Relaxed structures: V3Cu2

Films of V3Cu2 with (001) faces were cut to different thicknesses. Each has the bulk's composition, and bare surfaces. The in-plane lattice was held at the bulk's, and all atoms relaxed.

The (001) surface of V3Cu2 (I4/mmm), 6.9 Å film, relaxed in r2SCAN:
5
Lattice="3.0127 0 0 0 3.0127 0 0 0 18.6042" pbc="T T F"
Cu 1.506 1.506 6.483
V 0 0 7.933
V 1.506 1.506 9.302
V 0 0 10.671
Cu 1.506 1.506 12.122

The (001) surface of V3Cu2 (I4/mmm), 6.9 Å film, relaxed in PBEsol:
5
Lattice="2.9961 0 0 0 2.9961 0 0 0 18.6042" pbc="T T F"
Cu 1.498 1.498 6.501
V 0 0 7.942
V 1.498 1.498 9.302
V 0 0 10.662
Cu 1.498 1.498 12.104

The (001) surface of V3Cu2 (I4/mmm), 13.7 Å film, relaxed in r2SCAN:
10
Lattice="3.0127 0 0 0 3.0127 0 0 0 25.4757" pbc="T T F"
Cu 1.506 1.506 6.459
V 0 0 7.911
V 1.506 1.506 9.273
V 0 0 10.662
Cu 1.506 1.506 12.102
Cu 0 0 13.374
V 1.506 1.506 14.813
V 0 0 16.203
V 1.506 1.506 17.565
Cu 0 0 19.017

The (001) surface of V3Cu2 (I4/mmm), 13.7 Å film, relaxed in PBEsol:
10
Lattice="2.9961 0 0 0 2.9961 0 0 0 25.4757" pbc="T T F"
Cu 1.498 1.498 6.501
V 0 0 7.944
V 1.498 1.498 9.295
V 0 0 10.672
Cu 1.498 1.498 12.105
Cu 0 0 13.371
V 1.498 1.498 14.804
V 0 0 16.181
V 1.498 1.498 17.532
Cu 0 0 18.975

The (001) surface of V3Cu2 (I4/mmm), 20.6 Å film, relaxed in r2SCAN:
15
Lattice="3.0127 0 0 0 3.0127 0 0 0 32.3471" pbc="T T F"
Cu 1.506 1.506 6.441
V 0 0 7.892
V 1.506 1.506 9.254
V 0 0 10.64
Cu 1.506 1.506 12.08
Cu 0 0 13.351
V 1.506 1.506 14.786
V 0 0 16.174
V 1.506 1.506 17.561
Cu 0 0 18.996
Cu 1.506 1.506 20.267
V 0 0 21.707
V 1.506 1.506 23.093
V 0 0 24.455
Cu 1.506 1.506 25.906

The (001) surface of V3Cu2 (I4/mmm), 20.6 Å film, relaxed in PBEsol:
15
Lattice="2.9961 0 0 0 2.9961 0 0 0 32.3471" pbc="T T F"
Cu 1.498 1.498 6.505
V 0 0 7.947
V 1.498 1.498 9.298
V 0 0 10.672
Cu 1.498 1.498 12.106
Cu 0 0 13.371
V 1.498 1.498 14.801
V 0 0 16.174
V 1.498 1.498 17.546
Cu 0 0 18.976
Cu 1.498 1.498 20.241
V 0 0 21.675
V 1.498 1.498 23.049
V 0 0 24.4
Cu 1.498 1.498 25.842
